Relaxed structures: BaFI

One point defect at a time was put into BaFI: I vacancy; F interstitial. The perfect cell has 24 atoms. Its lattice was held, and the atoms relaxed.

A neutral I vacancy in BaFI (P4/nmm), 24-atom cell, spin-polarized, relaxed in r2SCAN (VASP):
{"group": "I4mm", "cell": {"a": 9.342, "c": 16.08}, "sites": [["Ba", "2a", 0, 0, 0.0765], ["Ba", "2a", 0, 0, 0.586], ["Ba", "4b", 0, 0.5, 0.0843], ["Ba", "8c", 0.2462, 0.2462, 0.415], ["F", "8d", 0, 0.2492, 0.5019], ["F", "8d", 0, 0.2533, 0.9982], ["I", "2a", 0, 0, 0.8283], ["I", "4b", 0, 0.5, 0.3273], ["I", "8c", 0.2446, 0.2446, 0.1753]]}

A neutral F interstitial in BaFI (P4/nmm), 24-atom cell, spin-polarized, relaxed in r2SCAN (VASP):
25
Lattice="0 9.342 0 -9.342 0 0 4.671 4.671 8.0398" pbc="T T T"
F -4.764 4.671 0.041
F -4.764 9.342 0.043
F -0.093 4.671 0.105
Ba -7.156 9.342 1.297
Ba -2.373 9.342 1.297
Ba -7.091 4.671 1.397
Ba -2.437 4.671 1.397
I -0.093 2.382 2.739
I -0.093 6.959 2.739
I -4.764 2.29 2.774
I -4.764 7.052 2.774
I -2.031 9.342 5.092
I 1.844 9.342 5.092
I -2.428 4.671 5.283
I 2.242 4.671 5.283
F -4.764 9.342 5.427
Ba -4.764 7.106 6.636
Ba -4.764 11.578 6.636
Ba -0.093 6.963 6.785
Ba -0.093 11.721 6.785
F 4.578 4.671 8.031
F -2.442 7.049 8.021
F 2.255 7.049 8.021
F -2.442 11.635 8.021
F 2.255 11.635 8.021

A neutral F interstitial in BaFI (P4/nmm), 24-atom cell, spin-polarized, relaxed in PBEsol (GPAW):
25
Lattice="0 9.2306 0 -9.2306 0 0 4.6153 4.6153 7.9034" pbc="T T T"
F -4.708 4.615 0.024
F -4.708 9.231 0.041
F -0.092 9.231 0.003
F -0.092 4.615 0.11
Ba -7.062 9.231 1.313
Ba -2.353 9.231 1.313
Ba -7.003 4.615 1.398
Ba -2.412 4.615 1.398
I -4.708 2.273 2.76
I -0.092 2.36 2.751
I -0.092 6.871 2.751
I -4.708 6.958 2.76
I -2.024 9.231 4.969
I 1.839 9.231 4.969
I -2.406 4.615 5.151
I 2.222 4.615 5.151
F -4.708 9.231 5.286
Ba -4.708 7.004 6.511
Ba -4.708 11.457 6.511
Ba -0.092 6.881 6.625
Ba -0.092 11.581 6.625
F -2.413 6.956 7.888
F 2.229 6.956 7.888
F -2.413 11.505 7.888
F 2.229 11.505 7.888
